Crystal record: V4CoP (P4/mcc)

The starting structure is that of Nb4NiP (P4/mcc), with Nb replaced by V, and Ni replaced by Co.

VASP relaxed the atoms and the lattice in PBE, with PBE PAW potentials (P, V_pv, Co), a 520 eV cutoff, Gaussian smearing of 0.1 eV and 5×5×6 k-points along the computed cell's own vectors. The spins are collinear and spin–orbit coupling is left out, so no moment has an orbital part. An atom's moment is the part within a sphere round it, so the atoms' moments needn't add up to the cell's.

Computing times, on virtual CPUs of a shared server
Method | k-points | Work | Runs | Total CPU time
PBE (VASP) | 5×5×6 | 1 cell of 12 atoms, relaxed | 7 | 4.6 h
A total includes any relaxation, mostly from another method's geometry, and further runs for band edges, spin states, other properties or references, whose cells and meshes can differ.

The PBE formation energy is against the pure elements, each relaxed by the same method, and has no fitted corrections. In a test on known compounds, such values lay typically 0.05 eV per atom from measured enthalpies, and over 0.18 in one case of ten. It doesn't show whether the crystal is stable against other compounds.

The crystal is tetragonal, P4/mcc (No. 124), with a = 5.687 Å, c = 4.712 Å. These and the sites are of the conventional cell, and the computed one has 12 atoms.

Element | Site | Position | Spin moment in PBE (μB)
P | 2c | 1/2, 1/2, 1/4 | 0.00
V | 8m | 0.3377, 0.1560, 0 | 0.00
Co | 2a | 0, 0, 1/4 | 0.00

Net spin moment of the 12-atom cell: PBE gives 0.00 μB
Formation energy: PBE gives −0.387 eV/atom
Volume: PBE gives 12.70 Å³ per atom

In PBE the state given has no atom with a moment of 0.1 μB or more, and no gap or one of under 0.1 eV. Its spins started with sizes of 2.5 μB on V and 2.5 μB on Co. The crystal was first relaxed from a start with parallel spins, and two other patterns of signs were then tried at that geometry. Both ended with much the same moments as the first. An order that wasn't tried may lie lower. The relaxation kept the symmetry of the atoms and their starting spins. Any distortions of under 0.02 Å were then averaged out.